Relaxed structures: W4SSe7

A uniaxial stress strained W4SSe7 along [100]. Positive strain is tensile. Indices refer to the conventional cell of the ordered crystal (Cm). On the hexagonal axes of the simpler crystal in which S and Se aren't told apart, [100] is of the type <10-12>. The atoms and the rest of the lattice relaxed, so that the only stress is the imposed one.

W4SSe7 (Cm), relaxed in PBE+D3(BJ) (VASP):
{"group": "Cm", "cell": {"a": 26.074, "b": 3.264, "c": 5.652, "beta": 102.51}, "sites": [["S", "2a", 0.1866, 0, 0.5196], ["Se", "2a", 0.0592, 0, 0.3919], ["Se", "2a", 0.0605, 0.5, 0.8944], ["Se", "2a", 0.1929, 0.5, 0.0263], ["Se", "2a", 0.308, 0.5, 0.4756], ["Se", "2a", 0.3082, 0, 0.9743], ["Se", "2a", 0.441, 0, 0.1078], ["Se", "2a", 0.4412, 0.5, 0.6078], ["W", "2a", 0.1266, 0, 0.7897], ["W", "2a", 0.1266, 0.5, 0.2966], ["W", "2a", 0.3745, 0.5, 0.2083], ["W", "2a", 0.3747, 0, 0.7078]]}

W4SSe7 (Cm), relaxed in r2SCAN+rVV10 (VASP):
{"group": "Cm", "cell": {"a": 26.81, "b": 3.288, "c": 5.693, "beta": 102.24}, "sites": [["S", "2a", 0.1843, 0, 0.517], ["Se", "2a", 0.0618, 0, 0.3944], ["Se", "2a", 0.0632, 0.5, 0.8967], ["Se", "2a", 0.1904, 0.5, 0.0235], ["Se", "2a", 0.3106, 0.5, 0.4782], ["Se", "2a", 0.3107, 0, 0.9774], ["Se", "2a", 0.4383, 0, 0.1053], ["Se", "2a", 0.4384, 0.5, 0.6053], ["W", "2a", 0.1266, 0.5, 0.2964], ["W", "2a", 0.1266, 0, 0.7894], ["W", "2a", 0.3745, 0.5, 0.2084], ["W", "2a", 0.3746, 0, 0.708]]}

W4SSe7 (Cm), relaxed in LDA (SIESTA):
{"group": "Cm", "cell": {"a": 25.91, "b": 3.254, "c": 5.632, "beta": 102.56}, "sites": [["S", "2a", 0.1865, 0, 0.5199], ["Se", "2a", 0.0586, 0, 0.3916], ["Se", "2a", 0.0601, 0.5, 0.894], ["Se", "2a", 0.1937, 0.5, 0.0272], ["Se", "2a", 0.3074, 0.5, 0.4749], ["Se", "2a", 0.3076, 0, 0.9732], ["Se", "2a", 0.4417, 0, 0.1083], ["Se", "2a", 0.4418, 0.5, 0.6083], ["W", "2a", 0.1267, 0, 0.7893], ["W", "2a", 0.1267, 0.5, 0.2977], ["W", "2a", 0.3746, 0.5, 0.2082], ["W", "2a", 0.3747, 0, 0.7075]]}

W4SSe7 (Cm), -1.5% uniaxial strain along [100], relaxed in PBE+D3(BJ) (VASP):
{"group": "Cm", "cell": {"a": 25.682, "b": 3.267, "c": 5.655, "beta": 102.21}, "sites": [["S", "2a", 0.1874, 0, 0.5176], ["Se", "2a", 0.0585, 0, 0.3929], ["Se", "2a", 0.0598, 0.5, 0.8955], ["Se", "2a", 0.1937, 0.5, 0.0241], ["Se", "2a", 0.3071, 0.5, 0.4778], ["Se", "2a", 0.3074, 0, 0.9764], ["Se", "2a", 0.4418, 0, 0.1067], ["Se", "2a", 0.4419, 0.5, 0.6068], ["W", "2a", 0.1266, 0, 0.7891], ["W", "2a", 0.1267, 0.5, 0.2962], ["W", "2a", 0.3745, 0.5, 0.2089], ["W", "2a", 0.3746, 0, 0.7081]]}

W4SSe7 (Cm), -1.5% uniaxial strain along [100], relaxed in r2SCAN+rVV10 (VASP):
{"group": "Cm", "cell": {"a": 26.415, "b": 3.291, "c": 5.697, "beta": 101.94}, "sites": [["S", "2a", 0.1851, 0, 0.5156], ["Se", "2a", 0.0611, 0, 0.3959], ["Se", "2a", 0.0624, 0.5, 0.8983], ["Se", "2a", 0.1912, 0.5, 0.0218], ["Se", "2a", 0.3097, 0.5, 0.4799], ["Se", "2a", 0.3099, 0, 0.9789], ["Se", "2a", 0.4391, 0, 0.1037], ["Se", "2a", 0.4392, 0.5, 0.6037], ["W", "2a", 0.1266, 0.5, 0.2965], ["W", "2a", 0.1266, 0, 0.7893], ["W", "2a", 0.3745, 0.5, 0.2084], ["W", "2a", 0.3745, 0, 0.708]]}

W4SSe7 (Cm), -1.5% uniaxial strain along [100], relaxed in LDA (SIESTA):
{"group": "Cm", "cell": {"a": 25.52, "b": 3.257, "c": 5.637, "beta": 102.28}, "sites": [["S", "2a", 0.1873, 0, 0.5181], ["Se", "2a", 0.0578, 0, 0.3925], ["Se", "2a", 0.0593, 0.5, 0.895], ["Se", "2a", 0.1944, 0.5, 0.0251], ["Se", "2a", 0.3065, 0.5, 0.4769], ["Se", "2a", 0.3069, 0, 0.9752], ["Se", "2a", 0.4424, 0, 0.1072], ["Se", "2a", 0.4426, 0.5, 0.6074], ["W", "2a", 0.1267, 0, 0.7887], ["W", "2a", 0.1268, 0.5, 0.2973], ["W", "2a", 0.3746, 0.5, 0.2088], ["W", "2a", 0.3747, 0, 0.7078]]}

W4SSe7 (Cm), +1.5% uniaxial strain along [100], relaxed in PBE+D3(BJ) (VASP):
{"group": "Cm", "cell": {"a": 26.364, "b": 3.262, "c": 5.65, "beta": 101.85}, "sites": [["S", "2a", 0.1858, 0, 0.8502], ["Se", "2a", 0.06, 0, 0.7298], ["Se", "2a", 0.0613, 0.5, 0.23], ["Se", "2a", 0.1922, 0.5, 0.3561], ["Se", "2a", 0.3088, 0.5, 0.144], ["Se", "2a", 0.3089, 0, 0.6455], ["Se", "2a", 0.4402, 0, 0.7709], ["Se", "2a", 0.4404, 0.5, 0.2712], ["W", "2a", 0.1266, 0, 0.4633], ["W", "2a", 0.1266, 0.5, 0.9566], ["W", "2a", 0.3745, 0.5, 0.5409], ["W", "2a", 0.3747, 0, 0.0416]]}

W4SSe7 (Cm), +1.5% uniaxial strain along [100], relaxed in r2SCAN+rVV10 (VASP):
{"group": "Cm", "cell": {"a": 27.114, "b": 3.287, "c": 5.692, "beta": 101.58}, "sites": [["S", "2a", 0.1835, 0, 0.8483], ["Se", "2a", 0.0626, 0, 0.7329], ["Se", "2a", 0.0639, 0.5, 0.2332], ["Se", "2a", 0.1897, 0.5, 0.3539], ["Se", "2a", 0.3114, 0.5, 0.1465], ["Se", "2a", 0.3115, 0, 0.6474], ["Se", "2a", 0.4376, 0, 0.7677], ["Se", "2a", 0.4377, 0.5, 0.2679], ["W", "2a", 0.1265, 0.5, 0.9569], ["W", "2a", 0.1266, 0, 0.4638], ["W", "2a", 0.3745, 0.5, 0.5405], ["W", "2a", 0.3746, 0, 0.0409]]}

W4SSe7 (Cm), +1.5% uniaxial strain along [100], relaxed in LDA (SIESTA):
{"group": "Cm", "cell": {"a": 26.203, "b": 3.251, "c": 5.629, "beta": 101.91}, "sites": [["S", "2a", 0.1857, 0, 0.8498], ["Se", "2a", 0.0593, 0, 0.7284], ["Se", "2a", 0.0609, 0.5, 0.2291], ["Se", "2a", 0.1929, 0.5, 0.3567], ["Se", "2a", 0.3082, 0.5, 0.1436], ["Se", "2a", 0.3083, 0, 0.6453], ["Se", "2a", 0.4409, 0, 0.7721], ["Se", "2a", 0.4411, 0.5, 0.2724], ["W", "2a", 0.1267, 0, 0.4636], ["W", "2a", 0.1267, 0.5, 0.9555], ["W", "2a", 0.3746, 0.5, 0.5413], ["W", "2a", 0.3747, 0, 0.0421]]}

W4SSe7 (Cm), +3% uniaxial strain along [100], relaxed in PBE+D3(BJ) (VASP):
{"group": "Cm", "cell": {"a": 26.636, "b": 3.261, "c": 5.648, "beta": 101.1}, "sites": [["S", "2a", 0.185, 0, 0.8469], ["Se", "2a", 0.0607, 0, 0.734], ["Se", "2a", 0.062, 0.5, 0.2341], ["Se", "2a", 0.1914, 0.5, 0.3525], ["Se", "2a", 0.3097, 0.5, 0.1477], ["Se", "2a", 0.3097, 0, 0.649], ["Se", "2a", 0.4395, 0, 0.7666], ["Se", "2a", 0.4397, 0.5, 0.267], ["W", "2a", 0.1265, 0, 0.4635], ["W", "2a", 0.1265, 0.5, 0.9569], ["W", "2a", 0.3746, 0.5, 0.5407], ["W", "2a", 0.3747, 0, 0.0412]]}

W4SSe7 (Cm), +3% uniaxial strain along [100], relaxed in r2SCAN+rVV10 (VASP):
{"group": "Cm", "cell": {"a": 27.391, "b": 3.285, "c": 5.69, "beta": 100.8}, "sites": [["S", "2a", 0.1828, 0, 0.8463], ["Se", "2a", 0.0633, 0, 0.7385], ["Se", "2a", 0.0647, 0.5, 0.2389], ["Se", "2a", 0.1889, 0.5, 0.3515], ["Se", "2a", 0.3122, 0.5, 0.1489], ["Se", "2a", 0.3122, 0, 0.6497], ["Se", "2a", 0.4368, 0, 0.762], ["Se", "2a", 0.4369, 0.5, 0.2623], ["W", "2a", 0.1265, 0.5, 0.9585], ["W", "2a", 0.1266, 0, 0.4654], ["W", "2a", 0.3745, 0.5, 0.5389], ["W", "2a", 0.3746, 0, 0.0392]]}

W4SSe7 (Cm), +3% uniaxial strain along [100], relaxed in LDA (SIESTA):
{"group": "Cm", "cell": {"a": 26.487, "b": 3.25, "c": 5.628, "beta": 101.22}, "sites": [["S", "2a", 0.1849, 0, 0.8468], ["Se", "2a", 0.0601, 0, 0.7322], ["Se", "2a", 0.0616, 0.5, 0.2329], ["Se", "2a", 0.1922, 0.5, 0.3534], ["Se", "2a", 0.3091, 0.5, 0.147], ["Se", "2a", 0.3091, 0, 0.6484], ["Se", "2a", 0.4401, 0, 0.7682], ["Se", "2a", 0.4403, 0.5, 0.2686], ["W", "2a", 0.1266, 0, 0.4638], ["W", "2a", 0.1267, 0.5, 0.9559], ["W", "2a", 0.3746, 0.5, 0.5411], ["W", "2a", 0.3747, 0, 0.0417]]}

W4SSe7 (Cm), +3% uniaxial strain along [100], other dimensions held, relaxed in PBE+D3(BJ) (VASP):
{"group": "Cm", "cell": {"a": 26.719, "b": 3.264, "c": 5.66, "beta": 101.52}, "sites": [["S", "2a", 0.1848, 0, 0.8484], ["Se", "2a", 0.0609, 0, 0.7316], ["Se", "2a", 0.0622, 0.5, 0.2318], ["Se", "2a", 0.1912, 0.5, 0.3541], ["Se", "2a", 0.3098, 0.5, 0.1461], ["Se", "2a", 0.3099, 0, 0.6473], ["Se", "2a", 0.4394, 0, 0.7691], ["Se", "2a", 0.4395, 0.5, 0.2694], ["W", "2a", 0.1265, 0.5, 0.9566], ["W", "2a", 0.1265, 0, 0.4632], ["W", "2a", 0.3746, 0.5, 0.541], ["W", "2a", 0.3747, 0, 0.0415]]}

W4SSe7 (Cm), +3% uniaxial strain along [100], other dimensions held, relaxed in r2SCAN+rVV10 (VASP):
{"group": "Cm", "cell": {"a": 27.487, "b": 3.288, "c": 5.702, "beta": 101.28}, "sites": [["S", "2a", 0.1826, 0, 0.8475], ["Se", "2a", 0.0634, 0, 0.7352], ["Se", "2a", 0.0648, 0.5, 0.2357], ["Se", "2a", 0.1887, 0.5, 0.3528], ["Se", "2a", 0.3124, 0.5, 0.1476], ["Se", "2a", 0.3124, 0, 0.6483], ["Se", "2a", 0.4367, 0, 0.7653], ["Se", "2a", 0.4368, 0.5, 0.2655], ["W", "2a", 0.1264, 0.5, 0.9576], ["W", "2a", 0.1265, 0, 0.4646], ["W", "2a", 0.3746, 0.5, 0.5398], ["W", "2a", 0.3746, 0, 0.0401]]}

W4SSe7 (Cm), +3% uniaxial strain along [100], other dimensions held, relaxed in LDA (SIESTA):
{"group": "Cm", "cell": {"a": 26.55, "b": 3.254, "c": 5.64, "beta": 101.56}, "sites": [["S", "2a", 0.1848, 0, 0.8477], ["Se", "2a", 0.0603, 0, 0.7301], ["Se", "2a", 0.0618, 0.5, 0.2309], ["Se", "2a", 0.1921, 0.5, 0.3543], ["Se", "2a", 0.3092, 0.5, 0.1461], ["Se", "2a", 0.3092, 0, 0.6474], ["Se", "2a", 0.4399, 0, 0.7703], ["Se", "2a", 0.44, 0.5, 0.2707], ["W", "2a", 0.1267, 0.5, 0.9554], ["W", "2a", 0.1267, 0, 0.4634], ["W", "2a", 0.3745, 0.5, 0.5416], ["W", "2a", 0.3747, 0, 0.0422]]}
